Relaxed structures from a DFT study of interstitial B in In2O3 (Ia-3)

They can include metastable forms and reference structures, such as a clean host or a free molecule. Learned potentials proposed many of the starting structures, and made any amorphous part.

A periodic cell (BIn32O48, charge +3), relaxed in r2SCAN:
81
Lattice="0 0 -10.1568 0 10.1568 0 10.1568 0 0" pbc="T T T"
O 3.715 1.338 -9.196
O 6.466 3.756 -9.195
O 1.417 6.473 -9.19
O 8.706 8.754 -9.195
O 6.527 1.031 -8.792
O 0.909 3.67 -8.822
O 8.778 5.988 -8.765
O 6.018 6.492 -8.813
O 4.102 8.704 -8.836
O 3.689 4.097 -8.736
O 9.752 0.932 -8.45
O 1.271 9.336 -8.539
In 5.067 2.584 -7.967
In 10.093 7.47 -7.998
B 0.44 0.002 -7.622
In 3.098 0.002 -7.619
In 7.894 0.001 -7.618
In 2.183 5.079 -7.617
In 7.234 5.079 -7.617
In 5.066 7.572 -7.271
In 10.095 2.686 -7.237
O 9.758 9.229 -6.791
O 1.272 0.83 -6.705
O 8.778 4.168 -6.47
O 3.688 6.06 -6.499
O 4.103 1.454 -6.4
O 6.018 3.664 -6.423
O 0.909 6.488 -6.413
O 6.527 9.125 -6.444
O 8.706 1.403 -6.042
O 1.418 3.686 -6.044
O 6.465 6.4 -6.04
O 3.713 8.821 -6.042
In 5.087 0.018 -5.052
In 2.575 2.233 -5.051
In 7.573 2.92 -5.06
In 5.029 5.081 -5.077
In 2.514 7.305 -5.079
In 0.001 5.066 -5.04
In 10.072 0.106 -4.919
In 7.434 7.859 -4.908
O 6.494 1.346 -4.108
O 3.634 3.763 -4.102
O 8.718 6.426 -4.118
O 1.374 8.854 -4.099
O 0.992 1.479 -3.763
O 3.722 0.977 -3.671
O 9.169 3.655 -3.72
O 6.39 4.125 -3.652
O 1.332 6.056 -3.663
O 4.082 6.519 -3.745
O 5.965 8.75 -3.693
O 8.741 9.157 -3.7
In 5.041 2.566 -2.899
In 0.001 7.59 -2.893
In 2.223 0.001 -2.541
In 7.21 0 -2.54
In 2.864 5.079 -2.54
In 7.934 5.077 -2.539
In 0.003 2.568 -2.187
In 5.041 7.591 -2.18
O 8.742 0.999 -1.382
O 5.966 1.407 -1.386
O 1.332 4.102 -1.416
O 6.391 6.032 -1.428
O 9.17 6.503 -1.359
O 3.722 9.18 -1.41
O 4.08 3.639 -1.335
O 0.992 8.678 -1.319
O 1.376 1.304 -0.983
O 8.719 3.73 -0.961
O 3.634 6.394 -0.978
O 6.495 8.81 -0.972
In 7.437 2.296 -0.17
In 10.073 10.051 -0.161
In 2.513 2.853 -0.001
In 0 5.091 -0.038
In 5.03 5.075 -0.004
In 7.574 7.236 -0.019
In 2.576 7.923 -0.03
In 5.087 10.14 -0.029

A periodic cell (BIn32O48, charge +1), relaxed in r2SCAN:
81
Lattice="0 0 -10.1568 0 10.1568 0 10.1568 0 0" pbc="T T T"
In 5.147 0.016 -10.131
In 2.576 2.935 -10.081
In 0.031 5.147 -10.145
In 5.039 5.077 -10.142
In 7.496 7.139 -10.068
B 0.685 0.678 -9.475
O 3.75 1.388 -9.183
O 6.511 3.766 -9.193
O 1.405 6.604 -9.139
O 8.671 8.722 -9.12
O 9.68 1.217 -8.896
O 1.262 9.672 -8.937
O 6.606 1.024 -8.759
O 0.978 3.75 -8.773
O 5.976 6.474 -8.772
O 4.064 8.782 -8.799
O 3.747 4.141 -8.682
O 8.8 6.014 -8.713
In 5.136 2.575 -7.942
In 10.093 7.593 -7.9
In 2.939 0.08 -7.584
In 2.22 5.136 -7.589
In 7.275 5.07 -7.575
In 8.032 10.146 -7.596
In 5.081 7.645 -7.255
In 0.081 2.577 -7.224
O 8.848 4.097 -6.509
O 3.765 6.073 -6.486
O 6.442 9.207 -6.52
O 1.391 0.978 -6.411
O 4.143 1.48 -6.414
O 6.074 3.677 -6.399
O 0.97 6.512 -6.399
O 9.214 8.75 -6.357
O 8.783 1.363 -6.097
O 3.657 8.848 -6.065
O 1.481 3.748 -6.02
O 6.522 6.44 -6.037
In 5.08 0.021 -5.124
In 7.645 2.908 -5.083
In 0.021 5.04 -5.087
In 5.104 5.103 -5.06
In 2.589 7.275 -5.095
In 7.619 7.964 -5.056
In 0.017 0.031 -5.014
In 2.574 2.219 -5.025
O 6.475 1.392 -4.186
O 1.45 8.799 -4.151
O 3.678 3.764 -4.09
O 8.751 6.405 -4.127
O 6.039 8.75 -3.759
O 3.766 0.969 -3.651
O 9.207 3.644 -3.723
O 1.393 5.974 -3.69
O 4.126 6.521 -3.723
O 1.024 1.403 -3.555
O 6.441 4.126 -3.642
O 8.864 9.205 -3.492
In 0.098 7.494 -3.025
In 5.069 2.588 -2.888
In 7.137 0.095 -2.666
In 2.265 10.091 -2.572
In 2.908 5.078 -2.518
In 7.965 5.108 -2.546
In 5.108 7.617 -2.199
In 10.144 2.569 -2.133
O 8.719 1.048 -1.491
O 6.011 1.449 -1.363
O 1.363 4.062 -1.379
O 6.405 6.037 -1.413
O 1.049 8.667 -1.442
O 3.806 9.213 -1.413
O 4.097 3.654 -1.314
O 9.205 6.664 -1.302
O 3.644 6.439 -0.957
O 6.659 8.86 -0.959
O 8.749 3.806 -0.949
In 9.3 9.299 -0.87
O 1.221 1.254 -0.482
In 7.587 2.266 -0.072
In 2.569 8.028 -0.018

A periodic cell (BIn32O48, charge -1), relaxed in r2SCAN:
81
Lattice="0 0 -10.1568 0 10.1568 0 10.1568 0 0" pbc="T T T"
In 5.119 0.018 -10.114
In 2.594 2.93 -10.086
In 0.047 5.121 -10.146
In 5.078 5.084 -10.147
In 7.56 7.187 -10.137
B 0.663 0.658 -9.506
O 3.744 1.388 -9.157
O 6.523 3.756 -9.191
O 1.408 6.598 -9.129
O 9.677 1.232 -8.919
O 8.537 8.661 -8.937
O 1.25 9.669 -8.933
O 6.601 1.034 -8.754
O 1.004 3.747 -8.775
O 6.019 6.492 -8.795
O 4.05 8.772 -8.779
O 3.769 4.153 -8.684
O 8.822 5.986 -8.738
In 5.143 2.575 -7.932
In 10.07 7.591 -7.908
In 2.929 0.076 -7.568
In 2.23 5.144 -7.588
In 7.287 5.082 -7.597
In 8.007 10.148 -7.571
In 5.091 7.64 -7.266
In 0.078 2.592 -7.235
O 8.849 4.113 -6.505
O 3.768 6.082 -6.478
O 6.42 9.213 -6.503
O 1.387 1.004 -6.415
O 4.153 1.477 -6.393
O 6.082 3.684 -6.395
O 0.971 6.523 -6.406
O 9.247 8.762 -6.363
O 8.773 1.382 -6.115
O 1.478 3.768 -6.011
O 6.528 6.442 -6.047
O 3.66 8.848 -6.047
In 5.085 0.016 -5.084
In 7.641 2.896 -5.072
In 0.017 5.076 -5.08
In 5.11 5.11 -5.053
In 2.566 7.288 -5.08
In 7.625 7.979 -5.079
In 0.018 0.046 -5.042
In 2.574 2.229 -5.018
O 1.426 8.822 -4.175
O 6.495 1.366 -4.143
O 3.685 3.767 -4.081
O 8.736 6.418 -4.131
O 9.215 3.66 -3.744
O 1.368 6.018 -3.67
O 4.116 6.527 -3.72
O 6.034 8.734 -3.744
O 8.807 9.23 -3.701
O 3.756 0.97 -3.638
O 1.032 1.407 -3.564
O 6.443 4.115 -3.637
In 0.026 7.56 -2.976
In 5.083 2.564 -2.875
In 7.188 0.025 -2.6
In 2.253 10.072 -2.565
In 2.898 5.09 -2.523
In 7.979 5.084 -2.54
In 10.15 2.592 -2.156
In 5.084 7.625 -2.183
O 8.661 1.229 -1.628
O 1.227 8.531 -1.501
O 1.383 4.049 -1.391
O 6.418 6.032 -1.429
O 9.23 6.464 -1.357
O 3.8 9.246 -1.399
O 5.986 1.424 -1.339
O 4.115 3.658 -1.314
O 8.763 3.802 -0.918
O 3.66 6.418 -0.949
O 6.461 8.805 -0.929
In 9.365 9.365 -0.798
O 1.235 1.24 -0.499
In 7.592 2.257 -0.094
In 2.593 8.006 -0.013

A periodic cell (BIn32O48, atomic moments summing to 0.8 μB), relaxed in r2SCAN:
81
Lattice="0 0 -10.1568 0 10.1568 0 10.1568 0 0" pbc="T T T"
In 5.123 0.018 -10.125
In 2.59 2.937 -10.084
In 0.037 5.123 -10.145
In 5.061 5.086 -10.145
In 7.535 7.169 -10.119
B 0.684 0.684 -9.477
O 3.748 1.39 -9.168
O 6.517 3.763 -9.191
O 1.404 6.601 -9.135
O 8.614 8.704 -9.035
O 9.68 1.231 -8.905
O 1.255 9.678 -8.931
O 6.602 1.028 -8.758
O 0.993 3.748 -8.772
O 6.006 6.492 -8.79
O 4.05 8.777 -8.788
O 3.761 4.151 -8.684
O 8.809 6.003 -8.73
In 5.141 2.576 -7.936
In 10.08 7.585 -7.904
In 2.939 0.078 -7.572
In 2.226 5.141 -7.587
In 7.282 5.079 -7.588
In 8.017 10.147 -7.584
In 5.085 7.641 -7.264
In 0.08 2.59 -7.224
O 8.849 4.109 -6.505
O 3.766 6.079 -6.481
O 6.43 9.21 -6.516
O 1.392 0.994 -6.414
O 4.153 1.479 -6.401
O 6.08 3.682 -6.397
O 0.971 6.516 -6.401
O 9.229 8.756 -6.373
O 8.778 1.374 -6.112
O 3.66 8.848 -6.053
O 1.48 3.76 -6.011
O 6.523 6.442 -6.044
In 5.087 0.018 -5.101
In 7.642 2.899 -5.078
In 0.019 5.06 -5.077
In 5.108 5.107 -5.055
In 2.575 7.282 -5.084
In 7.621 7.973 -5.072
In 0.019 0.037 -5.039
In 2.577 2.225 -5.021
O 6.494 1.372 -4.156
O 1.434 8.809 -4.161
O 3.682 3.765 -4.083
O 8.738 6.41 -4.132
O 6.033 8.737 -3.752
O 9.211 3.647 -3.734
O 1.373 6.006 -3.671
O 4.118 6.523 -3.721
O 3.763 0.97 -3.645
O 1.028 1.404 -3.561
O 6.443 4.118 -3.64
O 8.826 9.221 -3.644
In 0.045 7.535 -2.996
In 5.08 2.574 -2.881
In 7.169 0.043 -2.626
In 2.26 10.079 -2.578
In 2.9 5.084 -2.521
In 7.973 5.09 -2.542
In 5.09 7.62 -2.19
In 10.148 2.578 -2.146
O 8.705 1.128 -1.548
O 1.129 8.612 -1.459
O 6.003 1.433 -1.353
O 1.374 4.05 -1.385
O 6.411 6.032 -1.425
O 3.789 9.228 -1.407
O 4.11 3.658 -1.314
O 9.222 6.518 -1.338
O 3.647 6.428 -0.953
O 8.756 3.789 -0.935
O 6.516 8.824 -0.94
In 9.364 9.362 -0.801
O 1.23 1.254 -0.483
In 7.584 2.26 -0.083
In 2.579 8.016 -0.015

A periodic cell (BIn32O48, charge +2, atomic moments summing to 0.7 μB), relaxed in r2SCAN:
81
Lattice="0 0 -10.1568 0 10.1568 0 10.1568 0 0" pbc="T T T"
In 5.147 0.02 -10.133
In 2.575 2.94 -10.081
In 0.029 5.147 -10.142
In 5.036 5.078 -10.142
In 7.494 7.134 -10.064
B 0.687 0.683 -9.474
O 3.751 1.391 -9.186
O 6.511 3.764 -9.194
O 1.4 6.609 -9.144
O 8.679 8.72 -9.13
O 9.68 1.22 -8.896
O 1.263 9.674 -8.937
O 6.61 1.02 -8.764
O 0.976 3.751 -8.771
O 5.975 6.473 -8.77
O 4.068 8.785 -8.803
O 3.745 4.144 -8.685
O 8.798 6.014 -8.712
In 5.133 2.576 -7.944
In 10.092 7.59 -7.899
In 2.942 0.081 -7.586
In 2.218 5.134 -7.587
In 7.274 5.067 -7.573
In 8.034 10.146 -7.596
In 5.08 7.644 -7.254
In 0.083 2.575 -7.221
O 8.848 4.095 -6.506
O 3.763 6.072 -6.488
O 6.447 9.205 -6.52
O 1.393 0.976 -6.41
O 4.145 1.478 -6.417
O 6.073 3.675 -6.4
O 0.969 6.512 -6.401
O 9.214 8.749 -6.358
O 8.787 1.359 -6.093
O 3.659 8.847 -6.067
O 1.479 3.745 -6.018
O 6.522 6.439 -6.036
In 5.08 0.021 -5.126
In 7.644 2.908 -5.084
In 0.021 5.037 -5.086
In 5.102 5.101 -5.062
In 2.59 7.273 -5.097
In 7.617 7.962 -5.055
In 0.021 0.029 -5.014
In 2.576 2.218 -5.028
O 6.474 1.393 -4.187
O 1.451 8.797 -4.15
O 3.676 3.763 -4.09
O 8.751 6.405 -4.125
O 6.041 8.75 -3.758
O 3.764 0.968 -3.651
O 9.206 3.644 -3.718
O 1.394 5.973 -3.691
O 4.127 6.521 -3.724
O 1.02 1.398 -3.551
O 6.44 4.127 -3.642
O 8.867 9.202 -3.476
In 0.101 7.491 -3.029
In 5.067 2.59 -2.889
In 7.133 0.099 -2.668
In 2.266 10.09 -2.575
In 2.909 5.079 -2.519
In 7.962 5.109 -2.548
In 5.109 7.615 -2.201
In 10.145 2.567 -2.13
O 8.718 1.037 -1.483
O 6.012 1.45 -1.365
O 1.36 4.067 -1.377
O 6.406 6.039 -1.412
O 1.038 8.677 -1.444
O 3.805 9.212 -1.414
O 4.095 3.657 -1.315
O 9.202 6.679 -1.3
O 3.644 6.444 -0.958
O 6.677 8.863 -0.961
O 8.749 3.805 -0.949
In 9.295 9.294 -0.873
O 1.222 1.259 -0.482
In 7.586 2.266 -0.072
In 2.568 8.032 -0.017

A periodic cell (BIn32O48, charge +3), relaxed in r2SCAN:
81
Lattice="0 0 -10.1568 0 10.1568 0 10.1568 0 0" pbc="T T T"
In 10.148 0.07 -10.154
In 2.516 2.885 -10.143
In 10.121 5.069 -10.147
B 4.752 7.284 -9.496
O 3.638 1.27 -9.178
O 1.399 6.442 -9.241
O 8.764 8.849 -9.201
O 6.581 3.745 -9.129
O 5.852 6.678 -8.91
O 4.265 8.451 -8.923
O 6.399 0.964 -8.766
O 9.193 1.455 -8.812
O 0.983 3.689 -8.814
O 3.797 4.093 -8.787
O 8.707 6.095 -8.758
O 1.391 9.215 -8.736
In 10.141 7.633 -7.953
In 5.095 2.523 -7.928
In 7.967 0.034 -7.625
In 2.804 0.084 -7.566
In 7.328 5.039 -7.564
In 2.237 5.092 -7.638
In 0.001 2.571 -7.274
In 5.113 7.669 -6.984
O 1.295 1.006 -6.49
O 8.847 4.114 -6.498
O 0.992 6.515 -6.466
O 6.43 9.237 -6.478
O 4.088 1.44 -6.421
O 6.062 3.663 -6.41
O 3.759 6.074 -6.443
O 9.191 8.762 -6.435
O 8.72 1.363 -6.061
O 1.454 3.771 -6.066
O 6.55 6.41 -6.067
O 3.611 8.872 -6.082
In 10.127 0.04 -5.072
In 5.079 0.063 -5.074
In 2.505 2.202 -5.089
In 7.646 2.89 -5.065
In 0.007 5.098 -5.117
In 5.103 5.07 -5.056
In 2.498 7.298 -5.077
In 7.664 7.997 -5.085
O 3.677 3.712 -4.185
O 6.512 1.359 -4.115
O 8.735 6.437 -4.142
O 1.416 8.839 -4.127
O 9.211 3.68 -3.751
O 6.041 8.745 -3.78
O 3.733 0.977 -3.653
O 0.96 1.452 -3.74
O 1.319 6.068 -3.684
O 8.803 9.214 -3.659
O 6.427 4.132 -3.642
O 4.049 6.459 -3.59
In 5.087 2.541 -2.943
In 10.135 7.643 -2.932
In 2.766 4.921 -2.713
In 2.174 0.037 -2.569
In 7.286 0.044 -2.564
In 8.004 5.09 -2.574
In 5.134 7.655 -2.251
In 10.14 2.553 -2.206
O 8.806 0.989 -1.432
O 6.043 1.498 -1.358
O 4.043 3.688 -1.43
O 1.335 4.134 -1.419
O 6.452 6.055 -1.415
O 9.232 6.506 -1.374
O 0.875 8.81 -1.396
O 3.682 9.138 -1.411
O 1.432 1.366 -0.973
O 8.716 3.754 -0.975
O 6.472 8.84 -0.973
O 4.064 6.68 -0.368
In 5.244 4.801 -0.151
In 5.061 0.094 -0.089
In 7.729 7.346 -0.102
In 2.312 8.033 -0.096
In 7.652 2.188 -0.002

A periodic cell (BIn64O96, charge +3), relaxed in r2SCAN:
161
Lattice="-10.1568 -10.1568 0 -10.1568 0 -10.1568 0 -10.1568 -10.1568" pbc="T T T"
O -11.581 -11.566 -19.354
O -14.252 -13.844 -18.97
O -16.592 -16.23 -18.894
O -10.536 -9.228 -18.601
In -13.031 -15.285 -17.786
In -12.389 -10.157 -17.773
B -9.686 -10.157 -17.775
In -15.217 -12.731 -17.444
In -10.183 -7.475 -17.377
O -10.533 -11.085 -16.948
O -8.861 -9.333 -16.862
O -16.557 -14.279 -16.661
O -16.201 -18.854 -16.551
O -14.252 -16.682 -16.576
O -13.743 -11.199 -16.604
O -18.861 -16.625 -16.196
O -13.8 -13.928 -16.215
O -11.58 -8.748 -16.192
In -12.668 -17.446 -15.241
In -15.222 -15.255 -15.244
In -20.283 -15.212 -15.204
In -17.733 -13.033 -15.232
In -7.546 -7.927 -15.207
In -12.852 -12.459 -15.072
In -10.21 -10.053 -15.075
O -13.78 -18.975 -14.252
O -16.633 -16.557 -14.256
O -11.565 -13.897 -14.279
O -8.754 -11.459 -14.269
O -13.793 -8.811 -14.271
O -11.113 -16.661 -13.88
O -16.162 -13.813 -13.899
O -14.317 -11.55 -13.856
O -11.551 -11.17 -13.898
O -9.124 -8.676 -13.932
O -11.1 -6.5 -13.897
O -13.868 -16.208 -13.818
O -18.934 -14.263 -13.805
O -8.811 -14.261 -13.824
O -6.398 -9.188 -13.818
In -15.222 -17.76 -13.059
In -10.128 -12.707 -13.04
In -17.398 -15.234 -12.696
In -12.339 -15.236 -12.697
In -7.918 -10.163 -12.685
In -2.879 -10.184 -12.698
In -13.037 -10.13 -12.693
In -12.339 -5.078 -12.696
In -10.13 -17.765 -12.353
In -5.072 -12.71 -12.358
In -15.223 -12.71 -12.332
In -10.128 -7.599 -12.348
O -8.812 -16.21 -11.57
O -13.868 -14.263 -11.575
O -16.555 -11.124 -11.575
O -6.396 -11.137 -11.577
O -11.453 -9.203 -11.628
O -8.777 -6.05 -11.588
O -11.551 -19.303 -11.493
O -11.113 -13.812 -11.514
O -19.28 -11.638 -11.462
O -9.171 -11.58 -11.509
O -4.159 -8.762 -11.536
O -14.236 -8.716 -11.503
O -6.004 -6.5 -11.494
O -11.101 -3.656 -11.496
O -11.566 -16.575 -11.114
O -16.634 -13.912 -11.135
O -6.495 -13.904 -11.126
O -13.781 -11.495 -11.139
O -3.636 -11.502 -11.12
O -8.698 -8.813 -11.144
O -11.561 -6.427 -11.136
In -2.694 -7.856 -10.318
In -7.632 -17.456 -10.154
In -10.137 -15.206 -10.162
In -12.667 -13.025 -10.154
In -17.703 -12.384 -10.185
In -7.596 -12.358 -10.156
In -15.188 -10.151 -10.184
In -10.126 -10.158 -10.161
In -5.058 -10.178 -10.158
In -12.665 -7.966 -10.163
In -7.575 -7.28 -10.161
In -10.125 -5.099 -10.189
In -12.711 -2.927 -10.177
In -15.221 -15.215 -10.149
O -8.711 -13.893 -9.182
O -11.547 -11.492 -9.184
O -16.617 -8.824 -9.205
O -6.426 -8.809 -9.182
O -13.804 -6.431 -9.209
O -3.643 -6.386 -9.178
O -8.703 -3.685 -9.196
O -9.232 -16.665 -8.817
O -14.25 -13.787 -8.816
O -16.201 -11.617 -8.842
O -5.995 -11.576 -8.808
O -3.585 -9.114 -8.786
O -11.1 -8.731 -8.834
O -9.153 -6.484 -8.825
O -11.496 -4.177 -8.759
O -11.479 -14.255 -8.733
O -8.774 -11.126 -8.736
O -13.88 -9.196 -8.731
O -6.399 -6.035 -8.732
O -8.861 -0.821 -8.532
In -15.206 -7.603 -7.98
In -10.184 -2.682 -8.014
In -10.13 -12.691 -7.949
In -5.06 -7.584 -7.947
In -7.941 -15.227 -7.627
In -17.189 -10.157 -7.618
In -12.326 -10.157 -7.619
In -7.241 -10.158 -7.617
In -7.939 -5.085 -7.61
In -2.873 -5.029 -7.607
In -10.129 -7.623 -7.289
In -5.049 -2.554 -7.255
O -13.88 -11.117 -6.506
O -8.775 -9.187 -6.5
O -11.479 -6.06 -6.504
O -1.339 -5.981 -6.476
O -6.434 -4.084 -6.498
O -9.155 -13.827 -6.411
O -11.101 -11.585 -6.404
O -5.995 -8.74 -6.428
O -4.095 -6.469 -6.422
O -9.23 -3.649 -6.419
O -6.425 -11.504 -6.052
O -11.549 -8.822 -6.055
O -8.711 -6.421 -6.056
O -3.647 -3.726 -6.027
O -6.46 -1.333 -6.031
In -12.666 -12.348 -5.073
In -15.188 -10.162 -5.051
In -10.128 -10.156 -5.078
In -5.058 -10.135 -5.076
In -7.596 -7.956 -5.08
In -2.553 -7.23 -5.056
In -10.137 -5.109 -5.076
In -5.084 -5.059 -5.068
In -7.63 -2.858 -5.081
O -8.698 -11.499 -4.093
O -6.494 -6.411 -4.111
O -1.404 -3.73 -4.1
O -6.398 -9.175 -3.658
O -9.173 -8.733 -3.728
O -6.062 -3.636 -3.741
O -4.078 -1.44 -3.732
O -11.453 -11.111 -3.609
O -3.735 -6.033 -3.646
In -10.128 -12.715 -2.89
In -5.072 -7.603 -2.877
In -7.919 -10.149 -2.552
In -7.273 -5.079 -2.54
O -3.736 -4.123 -1.432
O -6.064 -6.523 -1.337
O -8.755 -8.854 -0.968
In -0.053 -0.107 -0.159
In -5.086 -5.099 -0.011

A periodic cell (BIn64O96, charge +3), relaxed in r2SCAN:
161
Lattice="-10.1568 -10.1568 0 -10.1568 0 -10.1568 0 -10.1568 -10.1568" pbc="T T T"
O -11.555 -11.496 -19.338
O -14.273 -13.826 -18.959
O -16.586 -16.254 -18.867
In -13.041 -15.244 -17.769
In -12.357 -10.162 -17.762
In -15.241 -12.705 -17.423
In -10.165 -7.621 -17.411
O -13.89 -11.138 -16.66
O -16.221 -18.893 -16.574
O -14.256 -16.673 -16.562
O -16.587 -14.272 -16.594
O -11.11 -11.585 -16.574
O -8.858 -9.184 -16.635
O -18.897 -16.58 -16.176
O -13.821 -13.903 -16.185
O -11.594 -8.826 -16.189
In -12.677 -12.368 -15.253
In -12.678 -17.432 -15.242
In -15.215 -15.238 -15.227
In -17.797 -13.029 -15.227
In -10.179 -10.161 -15.208
In -5.083 -10.119 -15.203
In -7.649 -7.985 -15.231
O -13.794 -18.972 -14.259
O -16.633 -16.621 -14.333
O -11.556 -13.902 -14.284
O -8.719 -11.497 -14.274
O -13.822 -8.825 -14.262
O -11.108 -16.668 -13.91
O -14.252 -11.59 -13.911
O -9.195 -8.742 -13.875
O -11.126 -6.502 -13.875
O -13.894 -16.2 -13.795
O -19.004 -14.26 -13.815
O -8.811 -14.283 -13.82
O -11.5 -11.148 -13.801
O -6.429 -9.185 -13.801
O -16.272 -13.877 -13.721
In -15.215 -17.797 -13.073
In -10.13 -12.702 -13.055
In -17.547 -15.412 -12.867
In -12.306 -15.251 -12.732
In -7.961 -10.169 -12.679
In -2.893 -10.156 -12.682
In -13.02 -10.143 -12.719
In -12.364 -5.082 -12.677
In -10.151 -17.77 -12.358
In -15.175 -12.682 -12.403
In -5.085 -12.703 -12.342
In -10.18 -7.638 -12.342
O -11.504 -19.332 -11.587
O -8.826 -16.213 -11.568
O -13.856 -14.281 -11.571
O -16.628 -11.193 -11.567
O -6.422 -11.135 -11.568
O -11.505 -9.205 -11.566
O -6.108 -6.464 -11.586
O -8.82 -6.044 -11.575
O -11.088 -13.835 -11.52
O -9.194 -11.588 -11.493
O -19.437 -11.524 -11.541
O -14.252 -8.727 -11.518
O -4.129 -8.688 -11.474
O -11.127 -3.653 -11.492
O -11.6 -16.576 -11.124
O -6.511 -13.911 -11.116
O -13.841 -11.51 -11.123
O -3.656 -11.486 -11.12
O -8.734 -8.808 -11.122
O -11.583 -6.43 -11.117
O -16.236 -13.638 -10.51
In -15.066 -15.519 -10.301
In -12.586 -13.001 -10.251
In -17.987 -12.288 -10.248
In -15.243 -10.087 -10.237
In -2.513 -7.988 -10.151
In -7.63 -17.444 -10.143
In -10.165 -15.26 -10.138
In -7.628 -12.372 -10.146
In -10.141 -10.154 -10.147
In -5.089 -10.163 -10.144
In -0.03 -10.116 -10.146
In -12.691 -7.966 -10.144
In -7.633 -7.288 -10.136
In -15.241 -5.096 -10.145
In -10.187 -5.089 -10.148
In -12.704 -2.878 -10.147
B -15.553 -13.035 -9.48
O -8.726 -3.727 -9.251
O -8.766 -13.913 -9.165
O -11.583 -11.496 -9.194
O -16.675 -8.92 -9.174
O -6.503 -8.812 -9.178
O -13.816 -6.442 -9.175
O -3.569 -6.408 -9.123
O -14.453 -13.638 -8.899
O -16.04 -11.872 -8.908
O -9.198 -16.672 -8.796
O -6.058 -11.591 -8.803
O -11.125 -8.73 -8.814
O -0.97 -8.731 -8.797
O -9.167 -6.482 -8.816
O -6.353 -6.042 -8.79
O -11.605 -14.249 -8.748
O -8.823 -11.141 -8.724
O -13.921 -9.229 -8.747
O -3.735 -9.175 -8.731
O -11.5 -4.108 -8.724
O -8.762 -0.959 -8.73
In -10.167 -12.7 -7.949
In -15.221 -7.633 -7.943
In -5.081 -7.643 -7.927
In -10.167 -2.554 -7.95
In -7.961 -15.25 -7.593
In -7.282 -10.174 -7.609
In -17.497 -10.094 -7.565
In -12.347 -10.148 -7.624
In -7.918 -5.082 -7.648
In -2.828 -5.134 -7.553
In -10.145 -7.617 -7.277
In -5.041 -2.511 -6.97
O -13.889 -11.093 -6.46
O -8.816 -9.19 -6.504
O -11.486 -6.051 -6.513
O -1.325 -6.073 -6.475
O -6.391 -4.111 -6.493
O -9.148 -3.669 -6.461
O -9.206 -13.819 -6.411
O -11.139 -11.58 -6.424
O -6.054 -8.745 -6.409
O -4.103 -6.51 -6.407
O -11.584 -8.818 -6.06
O -8.696 -6.413 -6.078
O -3.596 -3.769 -6.065
O -6.547 -1.303 -6.084
O -6.502 -11.513 -6.024
In -12.666 -12.33 -5.05
In -5.075 -10.16 -5.088
In -10.16 -10.147 -5.087
In -7.62 -7.964 -5.079
In -10.135 -5.09 -5.105
In -0.021 -5.081 -5.074
In -7.639 -2.9 -5.068
In -2.532 -7.297 -5.044
In -5.081 -5.118 -5.048
O -8.754 -11.507 -4.101
O -6.513 -6.43 -4.095
O -1.449 -3.743 -4.107
O -6.042 -3.654 -3.751
O -11.504 -11.104 -3.652
O -9.191 -8.725 -3.745
O -4.126 -1.429 -3.748
O -6.414 -9.206 -3.642
O -3.738 -6.059 -3.643
In -10.208 -12.694 -2.898
In -5.093 -7.618 -2.883
In -7.98 -10.137 -2.569
In -7.281 -5.088 -2.524
O -3.745 -4.109 -1.409
O -6.059 -6.531 -1.319
O -8.726 -8.827 -0.96

A periodic cell (BIn32O48, charge +3), relaxed in HSE06:
81
Lattice="0 0 -10.1568 0 10.1568 0 10.1568 0 0" pbc="T T T"
In 2.512 2.854 -10.154
O 3.726 1.34 -9.193
O 6.459 3.754 -9.199
O 1.417 6.472 -9.194
O 8.712 8.752 -9.199
O 6.538 1.033 -8.794
O 0.908 3.674 -8.815
O 8.778 5.997 -8.761
O 6.022 6.489 -8.812
O 4.097 8.707 -8.834
O 3.685 4.096 -8.739
O 1.278 9.34 -8.537
O 9.757 0.932 -8.444
In 5.068 2.589 -7.965
In 10.107 7.479 -8.011
B 0.445 0.001 -7.621
In 3.092 0.001 -7.619
In 7.906 0 -7.618
In 2.183 5.079 -7.618
In 7.232 5.078 -7.618
In 5.067 7.568 -7.272
In 10.107 2.678 -7.225
O 9.761 9.228 -6.795
O 1.279 0.824 -6.705
O 8.778 4.16 -6.475
O 3.685 6.061 -6.497
O 4.099 1.45 -6.403
O 6.022 3.668 -6.424
O 0.907 6.484 -6.421
O 6.539 9.123 -6.442
O 8.712 1.404 -6.036
O 1.417 3.687 -6.041
O 6.458 6.402 -6.038
O 3.725 8.818 -6.045
In 5.085 0.02 -5.052
In 2.574 2.234 -5.05
In 7.575 2.912 -5.06
In 5.028 5.079 -5.075
In 2.512 7.304 -5.082
In 10.149 5.072 -5.046
In 10.08 0.097 -4.927
In 7.427 7.863 -4.903
O 6.485 1.344 -4.099
O 3.633 3.762 -4.099
O 8.713 6.432 -4.114
O 1.377 8.845 -4.087
O 0.99 1.474 -3.768
O 3.718 0.982 -3.669
O 9.166 3.664 -3.719
O 6.393 4.118 -3.657
O 1.328 6.057 -3.667
O 4.075 6.515 -3.744
O 5.965 8.753 -3.689
O 8.744 9.159 -3.709
In 5.038 2.57 -2.899
In -0.001 7.588 -2.889
In 2.218 0 -2.54
In 7.221 0 -2.54
In 2.859 5.079 -2.54
In 7.931 5.078 -2.54
In 0 2.569 -2.191
In 5.039 7.587 -2.18
O 8.745 0.998 -1.371
O 5.966 1.404 -1.391
O 1.328 4.1 -1.412
O 6.393 6.038 -1.423
O 9.167 6.493 -1.36
O 3.718 9.175 -1.411
O 4.075 3.642 -1.336
O 0.989 8.682 -1.314
O 1.378 1.312 -0.993
O 8.713 3.725 -0.966
O 3.634 6.396 -0.982
O 6.485 8.813 -0.98
In 7.429 2.293 -0.176
In 10.081 10.059 -0.153
In 5.028 5.078 -0.004
In 10.149 5.085 -0.034
In 7.575 7.245 -0.02
In 2.573 7.923 -0.031
In 5.085 10.138 -0.029
